Relaxed structures: Zr6FeZn

One point defect at a time was put into Zr6FeZn: Zn vacancy; Zr vacancy (12-fold site); Zn-on-Zr antisite (13-fold site). The perfect cell has 32 atoms. Its lattice was held, and the atoms relaxed.

Zr6FeZn (C2/m), spin-polarized, relaxed in r2SCAN:
{"group": "C2/m", "cell": {"a": 6.471, "b": 6.471, "c": 8.447, "beta": 112.52}, "sites": [["Fe", "2a", 0, 0, 0], ["Zn", "2b", 0, 0.5, 0], ["Zr", "4i", 0.2493, 0, 0.4987], ["Zr", "8j", 0.1413, 0.25, 0.7828]]}

Zr6FeZn (C2/m), spin-polarized, relaxed in PBEsol:
{"group": "C2/m", "cell": {"a": 6.408, "b": 6.408, "c": 8.202, "beta": 113.0}, "sites": [["Fe", "2a", 0, 0, 0], ["Zn", "2b", 0, 0.5, 0], ["Zr", "4i", 0.2491, 0, 0.4981], ["Zr", "8j", 0.142, 0.2499, 0.7844]]}

A neutral Zn vacancy in Zr6FeZn (C2/m), 32-atom cell, spin-polarized, relaxed in r2SCAN:
{"group": "C2/m", "cell": {"a": 12.942, "b": 12.942, "c": 8.447, "beta": 112.52}, "sites": [["Fe", "4g", 0, 0.2558, 0], ["Fe", "4i", 0.2445, 0.5, 0.9988], ["Zn", "2b", 0, 0.5, 0], ["Zn", "4e", 0.25, 0.25, 0], ["Zr", "4i", 0.1243, 0, 0.5067], ["Zr", "4i", 0.1275, 0.5, 0.5027], ["Zr", "8j", 0.0688, 0.1212, 0.7958], ["Zr", "8j", 0.0704, 0.3746, 0.7805], ["Zr", "8j", 0.1245, 0.248, 0.4993], ["Zr", "8j", 0.1746, 0.1213, 0.2109], ["Zr", "8j", 0.1794, 0.3743, 0.2168]]}

A neutral Zn vacancy in Zr6FeZn (C2/m), 32-atom cell, spin-polarized, relaxed in PBEsol:
{"group": "C2/m", "cell": {"a": 12.816, "b": 12.816, "c": 8.202, "beta": 113.0}, "sites": [["Fe", "4g", 0, 0.2551, 0], ["Fe", "4i", 0.2442, 0.5, 0.9975], ["Zn", "2b", 0, 0.5, 0], ["Zn", "4e", 0.25, 0.25, 0], ["Zr", "4i", 0.1246, 0, 0.5099], ["Zr", "4i", 0.127, 0.5, 0.5012], ["Zr", "8j", 0.0682, 0.1204, 0.7992], ["Zr", "8j", 0.0711, 0.3743, 0.7822], ["Zr", "8j", 0.1243, 0.2476, 0.5002], ["Zr", "8j", 0.1745, 0.1204, 0.211], ["Zr", "8j", 0.1791, 0.374, 0.2147]]}

A neutral Zr vacancy (12-fold site) in Zr6FeZn (C2/m), 32-atom cell, spin-polarized, relaxed in r2SCAN:
31
Lattice="-2.2879 -2.2879 -7.8024 0 9.1516 0 9.1516 0 0" pbc="T T T"
Zn 0.008 0.003 -7.798
Zn 4.579 4.584 -7.798
Fe 2.297 2.283 -7.748
Fe 6.859 6.872 -7.748
Zr 2.285 0.016 -6.109
Zr 6.869 0.003 -6.109
Zr -0.018 2.295 -6.075
Zr 4.578 2.293 -6.109
Zr 2.278 4.568 -6.097
Zr 6.871 4.558 -6.075
Zr -0.008 6.854 -6.097
Zr 4.592 6.861 -6.109
Zr 4.524 -0.052 -3.881
Zr 0.045 -0.044 -3.897
Zr 2.286 2.293 -3.929
Zr 0.04 4.616 -3.859
Zr 4.532 4.621 -3.897
Zr 2.285 6.861 -3.885
Zr 6.868 6.862 -3.929
Zr 2.293 0.022 -1.689
Zr 6.862 0.023 -1.736
Zr -0.014 2.282 -1.706
Zr 4.598 2.286 -1.736
Zr 2.291 4.553 -1.674
Zr 6.858 4.561 -1.706
Zr -0.022 6.866 -1.674
Zr 4.598 6.869 -1.689
Fe 4.595 0.019 -0.061
Fe -0.018 4.558 -0.087
Zn 6.863 2.287 -0.015
Zn 2.282 6.858 -0.002

A neutral Zr vacancy (12-fold site) in Zr6FeZn (C2/m), 32-atom cell, spin-polarized, relaxed in PBEsol:
31
Lattice="-2.2656 -2.2656 -7.5501 0 9.0625 0 9.0625 0 0" pbc="T T T"
Fe 6.797 -2.241 -7.519
Fe 2.29 2.265 -7.519
Zn -0.024 4.508 -7.506
Zr 2.251 0.024 -5.964
Zr 4.555 6.783 -5.964
Zr 6.804 0.028 -5.892
Zr 4.559 2.272 -5.892
Zr 2.268 4.507 -5.915
Zr -0.025 6.799 -5.915
Zr -0.05 2.259 -5.832
Zr 6.79 4.482 -5.832
Zr 0.051 -0.053 -3.753
Zr 4.483 -0.048 -3.766
Zr 2.266 2.257 -3.797
Zr 4.479 4.582 -3.753
Zr 2.277 6.808 -3.795
Zr 6.789 6.798 -3.797
Zr 0.053 4.585 -3.74
Zr 6.791 0.033 -1.675
Zr -0.037 2.273 -1.684
Zr 4.564 2.26 -1.675
Zr 6.804 4.495 -1.684
Zr 2.279 0.009 -1.6
Zr 2.264 4.524 -1.599
Zr -0.007 6.796 -1.599
Zr 4.54 6.81 -1.6
Fe 4.559 0.028 -0.065
Fe -0.018 4.513 -0.093
Zn 2.235 2.283 -0.016
Zn 6.816 2.285 -0.004
Zn 6.814 6.766 -0.016

A neutral Zn-on-Zr antisite (13-fold site) in Zr6FeZn (C2/m), 32-atom cell, spin-polarized, relaxed in r2SCAN:
32
Lattice="-2.2879 -2.2879 -7.8024 0 9.1516 0 9.1516 0 0" pbc="T T T"
Fe 2.286 2.354 -7.767
Zn 0.012 4.576 -7.8
Fe 2.249 6.801 -7.758
Zn -0.179 0.001 -7.716
Zn 4.767 0.012 -7.719
Zr 2.293 -0.001 -6.143
Zr -0.035 2.265 -6.116
Zr 4.617 2.261 -6.14
Zr 2.292 4.576 -6.121
Zr 6.861 4.577 -6.121
Zr -0.037 6.888 -6.123
Zr 4.617 6.888 -6.115
Zn 6.867 0.006 -6.049
Zr -0.013 -0.004 -3.892
Zr 4.595 0.02 -3.886
Zr 2.315 2.278 -3.949
Zr 6.839 2.251 -3.929
Zr 0.002 4.578 -3.917
Zr 4.574 4.554 -3.906
Zr 2.291 6.873 -3.948
Zr 6.863 6.894 -3.926
Zr 2.286 0.013 -1.707
Zr 0.006 2.292 -1.747
Zr 2.288 4.565 -1.708
Zr 6.863 4.559 -1.72
Zr 0.008 6.861 -1.722
Zr 4.567 6.858 -1.725
Zr 6.855 0.011 -1.622
Zr 4.564 2.293 -1.624
Fe 0.01 0.048 -0.003
Fe -0.001 4.544 -0.015
Zn 6.854 6.837 -0.005

A neutral Zn-on-Zr antisite (13-fold site) in Zr6FeZn (C2/m), 32-atom cell, spin-polarized, relaxed in PBEsol:
32
Lattice="-2.2656 -2.2656 -7.5501 0 9.0625 0 9.0625 0 0" pbc="T T T"
Zn -0.168 -0.005 -7.451
Zn 4.71 0.015 -7.451
Fe 2.278 2.328 -7.546
Zn 0.002 4.54 -7.549
Fe 2.218 6.736 -7.514
Zr 4.586 2.246 -5.952
Zr 2.271 -0.005 -5.938
Zn 6.802 0.001 -5.875
Zr -0.049 2.246 -5.933
Zr 2.27 4.534 -5.942
Zr 6.795 4.533 -5.924
Zr -0.053 6.818 -5.928
Zr 4.589 6.816 -5.926
Zr -0.039 0.004 -3.764
Zr 4.57 0.03 -3.763
Zr 6.784 2.207 -3.815
Zr 2.281 2.26 -3.814
Zr 0.001 4.525 -3.773
Zr 4.534 4.5 -3.762
Zr 2.275 6.804 -3.82
Zr 6.786 6.854 -3.812
Zr 6.8 4.509 -1.652
Zr 0.005 6.793 -1.654
Zr 4.523 6.794 -1.659
Zr 2.259 0.015 -1.634
Zr 6.791 0.017 -1.552
Zr 0.005 2.271 -1.639
Zr 2.262 4.519 -1.628
Zr 4.522 2.273 -1.532
Fe -0.005 4.582 -0.083
Fe 0.02 9.019 -0.057
Zn 6.796 6.769 -0.01
